Computed properties of MoSnPb (Ima2)

MoSnPb was derived from MoSn2 (I4/mcm) by replacing 50% of the Sn by Pb in an ordered pattern.

How was it computed?
Structure relaxed by r2SCAN in our DFT code. Relaxed separately: the hybrid HSE06 (our DFT code), PBEsol (our DFT code) and the machine-learned potential PET-OMat-S.

Computing times, on virtual CPUs of a shared AMD EPYC server
Method | k-points | One run
r2SCAN (our DFT code) | 8×8×8 | 93 s on 1 CPU
r2SCAN (VASP) | 8×8×8 | not given
PBEsol (our DFT code) | 8×8×8 | 60 s on 1 CPU
r2SCAN+SOC (our DFT code) | 8×8×8 | 1.7 min on 2 CPUs
mBEEF (VASP) | 8×8×8 | not given
HSE06 (our DFT code) | 7×7×7 | 80 s on 6 CPUs
PET-OMat-S | n/a | under 1 s on 1 CPU
One run is the wall time to compute the 6-atom cell from scratch, at fixed geometry with those k-points, plus any analysis of its bands, orbitals and charges, which differs between methods.

HSE06 tends to make a metal's bands too wide and its moments too large, so a GGA is often nearer to measurement. The density of states is a broadened average over interpolated bands, and can be 20% or more from the value at the Fermi level itself.

Where are the atoms?
The crystal is orthorhombic, Ima2 (No. 46), with a = 5.465 Å, b = 6.915 Å, c = 6.908 Å. Its sites are Mo 4a (0, 0, 0.245); Pb 4b (1/4, 0.348, 0.097); Sn 4b (1/4, 0.659, 0.408).

What does the calculation predict?
Property | r2SCAN | HSE06 | PBEsol | PET-OMat-S
Formation energy (eV/atom) | 0.229 | 0.213 | 0.169 | 0.227
Volume per atom (Å³) | 21.75 | 21.35 | 21.25 | 22.17
Bulk modulus (GPa) | n/a | 122 | 118 | 99
Density of states within 0.4 eV of E_F (states/eV per atom) | 0.49 | 0.32 | 0.55 | n/a
Shear modulus (GPa) | n/a | 86 | 74 | 59
Debye temperature from elasticity (K) | n/a | 332 | 309 | 278

It has no band gap in r2SCAN, and the states at the Fermi level are mainly Mo d. It has none in HSE06 either.

What is known of its stability?
At 0 K, r2SCAN finds no imaginary vibration at the zone centre. In r2SCAN it is unstable against its elements.